Relaxed structures: Sr2Pt3AgSn4

In Sr2Pt3AgSn4, one Pt atom in 12 (4-fold site) was replaced by Ni or Pd. All runs used one cell of 40 atoms, in which the atoms and the lattice relaxed.

Sr2Pt3AgSn4 (P-4m2), relaxed in r2SCAN:
{"group": "P-4m2", "cell": {"a": 4.684, "c": 10.744}, "sites": [["Ag", "1b", 0.5, 0.5, 0], ["Pt", "1a", 0, 0, 0], ["Pt", "2g", 0, 0.5, 0.6234], ["Sn", "1c", 0.5, 0.5, 0.5], ["Sn", "1d", 0, 0, 0.5], ["Sn", "2g", 0, 0.5, 0.8698], ["Sr", "2g", 0, 0.5, 0.2469]]}

Sr2Pt3AgSn4 (P-4m2), relaxed in PBEsol:
{"group": "P-4m2", "cell": {"a": 4.645, "c": 10.703}, "sites": [["Ag", "1b", 0.5, 0.5, 0], ["Pt", "1a", 0, 0, 0], ["Pt", "2g", 0, 0.5, 0.6247], ["Sn", "1c", 0.5, 0.5, 0.5], ["Sn", "1d", 0, 0, 0.5], ["Sn", "2g", 0, 0.5, 0.87], ["Sr", "2g", 0, 0.5, 0.247]]}

Sr2Pt3AgSn4 (P-4m2), relaxed in r2SCAN+rVV10:
{"group": "P-4m2", "cell": {"a": 4.656, "c": 10.717}, "sites": [["Ag", "1b", 0.5, 0.5, 0], ["Pt", "1a", 0, 0, 0], ["Pt", "2g", 0, 0.5, 0.624], ["Sn", "1c", 0.5, 0.5, 0.5], ["Sn", "1d", 0, 0, 0.5], ["Sn", "2g", 0, 0.5, 0.8696], ["Sr", "2g", 0, 0.5, 0.2472]]}

Sr2Pt3AgSn4 (P-4m2), relaxed in HSE06:
{"group": "P-4m2", "cell": {"a": 4.688, "c": 10.716}, "sites": [["Ag", "1b", 0.5, 0.5, 0], ["Pt", "1a", 0, 0, 0], ["Pt", "2g", 0, 0.5, 0.6228], ["Sn", "1c", 0.5, 0.5, 0.5], ["Sn", "1d", 0, 0, 0.5], ["Sn", "2g", 0, 0.5, 0.87], ["Sr", "2g", 0, 0.5, 0.2476]]}

Sr2Pt3AgSn4 (P-4m2), relaxed in HISS:
{"group": "P-4m2", "cell": {"a": 4.673, "c": 10.685}, "sites": [["Ag", "1b", 0.5, 0.5, 0], ["Pt", "1a", 0, 0, 0], ["Pt", "2g", 0, 0.5, 0.6225], ["Sn", "1c", 0.5, 0.5, 0.5], ["Sn", "1d", 0, 0, 0.5], ["Sn", "2g", 0, 0.5, 0.8699], ["Sr", "2g", 0, 0.5, 0.2482]]}

Ni substituting for Pt (4-fold site) in Sr2Pt3AgSn4 (P-4m2), 1 in 12, relaxed in r2SCAN:
{"group": "I-4m2", "cell": {"a": 9.349, "c": 21.452}, "sites": [["Ag", "8g", 0.2499, 0.2499, 0], ["Ni", "2a", 0, 0, 0], ["Pt", "2b", 0, 0, 0.5], ["Pt", "4f", 0, 0.5, 0.5015], ["Pt", "8i", 0, 0.2498, 0.312], ["Pt", "8i", 0, 0.2504, 0.8124], ["Sn", "2c", 0, 0.5, 0.25], ["Sn", "2d", 0, 0.5, 0.75], ["Sn", "4e", 0, 0, 0.2499], ["Sn", "8h", 0.2496, 0.2504, 0.75], ["Sn", "8i", 0, 0.24, 0.9364], ["Sn", "8i", 0, 0.2502, 0.4353], ["Sr", "8i", 0, 0.2518, 0.1239], ["Sr", "8i", 0, 0.2539, 0.6227]]}

Ni substituting for Pt (4-fold site) in Sr2Pt3AgSn4 (P-4m2), 1 in 12, relaxed in PBEsol:
{"group": "I-4m2", "cell": {"a": 9.27, "c": 21.371}, "sites": [["Ag", "8g", 0.2492, 0.2492, 0.5], ["Ni", "2a", 0, 0, 0], ["Pt", "2b", 0, 0, 0.5], ["Pt", "4f", 0, 0.5, 0.5014], ["Pt", "8i", 0, 0.2495, 0.3123], ["Pt", "8i", 0, 0.2508, 0.8135], ["Sn", "2c", 0, 0.5, 0.25], ["Sn", "2d", 0, 0.5, 0.75], ["Sn", "4e", 0, 0, 0.2494], ["Sn", "8h", 0.2493, 0.2507, 0.75], ["Sn", "8i", 0, 0.2396, 0.9369], ["Sn", "8i", 0, 0.2503, 0.435], ["Sr", "8i", 0, 0.2515, 0.1238], ["Sr", "8i", 0, 0.254, 0.6227]]}

Ni substituting for Pt (4-fold site) in Sr2Pt3AgSn4 (P-4m2), 1 in 12, relaxed in r2SCAN+rVV10:
{"group": "I-4m2", "cell": {"a": 9.294, "c": 21.405}, "sites": [["Ag", "8g", 0.2496, 0.2496, 0.5], ["Ni", "2a", 0, 0, 0], ["Pt", "2b", 0, 0, 0.5], ["Pt", "4f", 0, 0.5, 0.5014], ["Pt", "8i", 0, 0.2496, 0.3121], ["Pt", "8i", 0, 0.2506, 0.813], ["Sn", "2c", 0, 0.5, 0.25], ["Sn", "2d", 0, 0.5, 0.75], ["Sn", "4e", 0, 0, 0.2496], ["Sn", "8h", 0.2494, 0.2506, 0.75], ["Sn", "8i", 0, 0.2398, 0.9365], ["Sn", "8i", 0, 0.2502, 0.435], ["Sr", "8i", 0, 0.2517, 0.124], ["Sr", "8i", 0, 0.2539, 0.6229]]}

Ni substituting for Pt (4-fold site) in Sr2Pt3AgSn4 (P-4m2), 1 in 12, relaxed in HSE06:
{"group": "I-4m2", "cell": {"a": 9.358, "c": 21.402}, "sites": [["Ag", "8g", 0.249, 0.249, 0.5], ["Ni", "2a", 0, 0, 0], ["Pt", "2b", 0, 0, 0.5], ["Pt", "4f", 0, 0.5, 0.5009], ["Pt", "8i", 0, 0.2495, 0.3114], ["Pt", "8i", 0, 0.2506, 0.8125], ["Sn", "2c", 0, 0.5, 0.25], ["Sn", "2d", 0, 0.5, 0.75], ["Sn", "4e", 0, 0, 0.2495], ["Sn", "8h", 0.2493, 0.2507, 0.75], ["Sn", "8i", 0, 0.2405, 0.937], ["Sn", "8i", 0, 0.2499, 0.4349], ["Sr", "8i", 0, 0.2514, 0.1241], ["Sr", "8i", 0, 0.2541, 0.6232]]}

Ni substituting for Pt (4-fold site) in Sr2Pt3AgSn4 (P-4m2), 1 in 12, relaxed in HISS:
{"group": "I-4m2", "cell": {"a": 9.335, "c": 21.314}, "sites": [["Ag", "8g", 0.2489, 0.2489, 0.5], ["Ni", "2a", 0, 0, 0], ["Pt", "2b", 0, 0, 0.5], ["Pt", "4f", 0, 0.5, 0.5009], ["Pt", "8i", 0, 0.2496, 0.3112], ["Pt", "8i", 0, 0.2505, 0.8124], ["Sn", "2c", 0, 0.5, 0.25], ["Sn", "2d", 0, 0.5, 0.75], ["Sn", "4e", 0, 0, 0.2496], ["Sn", "8h", 0.2493, 0.2507, 0.75], ["Sn", "8i", 0, 0.2407, 0.9372], ["Sn", "8i", 0, 0.2499, 0.4349], ["Sr", "8i", 0, 0.2512, 0.1242], ["Sr", "8i", 0, 0.254, 0.6234]]}

Pd substituting for Pt (4-fold site) in Sr2Pt3AgSn4 (P-4m2), 1 in 12, relaxed in r2SCAN:
{"group": "I-4m2", "cell": {"a": 9.376, "c": 21.477}, "sites": [["Ag", "8g", 0.2477, 0.2477, 0], ["Pd", "2a", 0, 0, 0], ["Pt", "2b", 0, 0, 0.5], ["Pt", "4f", 0, 0.5, 0.5008], ["Pt", "8i", 0, 0.2496, 0.811], ["Pt", "8i", 0, 0.2506, 0.3122], ["Sn", "2c", 0, 0.5, 0.25], ["Sn", "2d", 0, 0.5, 0.75], ["Sn", "4e", 0, 0, 0.2508], ["Sn", "8h", 0.2494, 0.2506, 0.25], ["Sn", "8i", 0, 0.2502, 0.4357], ["Sn", "8i", 0, 0.2518, 0.9341], ["Sr", "8i", 0, 0.2494, 0.6234], ["Sr", "8i", 0, 0.2505, 0.1237]]}

Pd substituting for Pt (4-fold site) in Sr2Pt3AgSn4 (P-4m2), 1 in 12, relaxed in PBEsol:
{"group": "I-4m2", "cell": {"a": 9.295, "c": 21.388}, "sites": [["Ag", "8g", 0.2482, 0.2482, 0], ["Pd", "2a", 0, 0, 0], ["Pt", "2b", 0, 0, 0.5], ["Pt", "4f", 0, 0.5, 0.5007], ["Pt", "8i", 0, 0.2496, 0.8118], ["Pt", "8i", 0, 0.2505, 0.3128], ["Sn", "2c", 0, 0.5, 0.25], ["Sn", "2d", 0, 0.5, 0.75], ["Sn", "4e", 0, 0, 0.2507], ["Sn", "8h", 0.2495, 0.2505, 0.25], ["Sn", "8i", 0, 0.2502, 0.4357], ["Sn", "8i", 0, 0.2508, 0.9345], ["Sr", "8i", 0, 0.2498, 0.6234], ["Sr", "8i", 0, 0.2506, 0.1238]]}

Pd substituting for Pt (4-fold site) in Sr2Pt3AgSn4 (P-4m2), 1 in 12, relaxed in r2SCAN+rVV10:
{"group": "I-4m2", "cell": {"a": 9.319, "c": 21.42}, "sites": [["Ag", "8g", 0.2481, 0.2481, 0], ["Pd", "2a", 0, 0, 0], ["Pt", "2b", 0, 0, 0.5], ["Pt", "4f", 0, 0.5, 0.5006], ["Pt", "8i", 0, 0.2497, 0.8114], ["Pt", "8i", 0, 0.2505, 0.3124], ["Sn", "2c", 0, 0.5, 0.25], ["Sn", "2d", 0, 0.5, 0.75], ["Sn", "4e", 0, 0, 0.2506], ["Sn", "8h", 0.2495, 0.2505, 0.25], ["Sn", "8i", 0, 0.2501, 0.4355], ["Sn", "8i", 0, 0.2515, 0.9342], ["Sr", "8i", 0, 0.2495, 0.6236], ["Sr", "8i", 0, 0.2505, 0.1238]]}

Pd substituting for Pt (4-fold site) in Sr2Pt3AgSn4 (P-4m2), 1 in 12, relaxed in HSE06:
{"group": "I-4m2", "cell": {"a": 9.384, "c": 21.417}, "sites": [["Ag", "8g", 0.2479, 0.2479, 0], ["Pd", "2a", 0, 0, 0], ["Pt", "2b", 0, 0, 0.5], ["Pt", "4f", 0, 0.5, 0.5006], ["Pt", "8i", 0, 0.2493, 0.8106], ["Pt", "8i", 0, 0.2508, 0.312], ["Sn", "2c", 0, 0.5, 0.25], ["Sn", "2d", 0, 0.5, 0.75], ["Sn", "4e", 0, 0, 0.251], ["Sn", "8h", 0.2493, 0.2507, 0.25], ["Sn", "8i", 0, 0.2501, 0.4358], ["Sn", "8i", 0, 0.2529, 0.9342], ["Sr", "8i", 0, 0.2491, 0.6238], ["Sr", "8i", 0, 0.25, 0.124]]}

Pd substituting for Pt (4-fold site) in Sr2Pt3AgSn4 (P-4m2), 1 in 12, relaxed in HISS:
{"group": "I-4m2", "cell": {"a": 9.36, "c": 21.344}, "sites": [["Ag", "8g", 0.2482, 0.2482, 0], ["Pd", "2a", 0, 0, 0], ["Pt", "2b", 0, 0, 0.5], ["Pt", "4f", 0, 0.5, 0.5002], ["Pt", "8i", 0, 0.2495, 0.8106], ["Pt", "8i", 0, 0.2506, 0.3116], ["Sn", "2c", 0, 0.5, 0.25], ["Sn", "2d", 0, 0.5, 0.75], ["Sn", "4e", 0, 0, 0.2507], ["Sn", "8h", 0.2494, 0.2506, 0.25], ["Sn", "8i", 0, 0.2499, 0.4356], ["Sn", "8i", 0, 0.2538, 0.9342], ["Sr", "8i", 0, 0.2489, 0.6241], ["Sr", "8i", 0, 0.2497, 0.1241]]}
